Relaxed structures: Sr2Pt3AuSn4

In Sr2Pt3AuSn4, every Sn atom was replaced by Ga or Pb. Each began in the structure of Sr2Pt3AuSn4, and the atoms and the lattice relaxed within its symmetry.

Sr2Pt3AuGa4 (P-4m2), relaxed in r2SCAN (VASP):
{"group": "P-4m2", "cell": {"a": 4.482, "c": 10.074}, "sites": [["Au", "1b", 0.5, 0.5, 0], ["Ga", "1c", 0.5, 0.5, 0.5], ["Ga", "1d", 0, 0, 0.5], ["Ga", "2g", 0, 0.5, 0.873], ["Pt", "1a", 0, 0, 0], ["Pt", "2g", 0, 0.5, 0.624], ["Sr", "2g", 0, 0.5, 0.2483]]}

Sr2Pt3AuGa4 (P-4m2), relaxed in PBEsol (VASP):
{"group": "P-4m2", "cell": {"a": 4.421, "c": 10.14}, "sites": [["Au", "1b", 0.5, 0.5, 0], ["Ga", "1c", 0.5, 0.5, 0.5], ["Ga", "1d", 0, 0, 0.5], ["Ga", "2g", 0, 0.5, 0.8714], ["Pt", "1a", 0, 0, 0], ["Pt", "2g", 0, 0.5, 0.6255], ["Sr", "2g", 0, 0.5, 0.249]]}

Sr2Pt3AuPb4 (P-4m2), unstable to distortion according to a learned potential, relaxed in PBEsol (VASP):
{"group": "P-4m2", "cell": {"a": 4.85, "c": 10.703}, "sites": [["Au", "1b", 0.5, 0.5, 0], ["Pb", "1c", 0.5, 0.5, 0.5], ["Pb", "1d", 0, 0, 0.5], ["Pb", "2g", 0, 0.5, 0.8737], ["Pt", "1a", 0, 0, 0], ["Pt", "2g", 0, 0.5, 0.6237], ["Sr", "2g", 0, 0.5, 0.2404]]}

Sr2Pt3AuGa4 (P-4m2), held on the lattice of Sr2Pt3AuSn4, relaxed in r2SCAN (VASP):
{"group": "P-4m2", "cell": {"a": 4.697, "c": 10.708}, "sites": [["Au", "1b", 0.5, 0.5, 0], ["Ga", "1c", 0.5, 0.5, 0.5], ["Ga", "1d", 0, 0, 0.5], ["Ga", "2g", 0, 0.5, 0.8808], ["Pt", "1a", 0, 0, 0], ["Pt", "2g", 0, 0.5, 0.6186], ["Sr", "2g", 0, 0.5, 0.2453]]}

Sr2Pt3AuGa4 (P-4m2), held on the lattice of Sr2Pt3AuSn4, relaxed in PBEsol (VASP):
{"group": "P-4m2", "cell": {"a": 4.655, "c": 10.666}, "sites": [["Au", "1b", 0.5, 0.5, 0], ["Ga", "1c", 0.5, 0.5, 0.5], ["Ga", "1d", 0, 0, 0.5], ["Ga", "2g", 0, 0.5, 0.8788], ["Pt", "1a", 0, 0, 0], ["Pt", "2g", 0, 0.5, 0.6205], ["Sr", "2g", 0, 0.5, 0.2443]]}
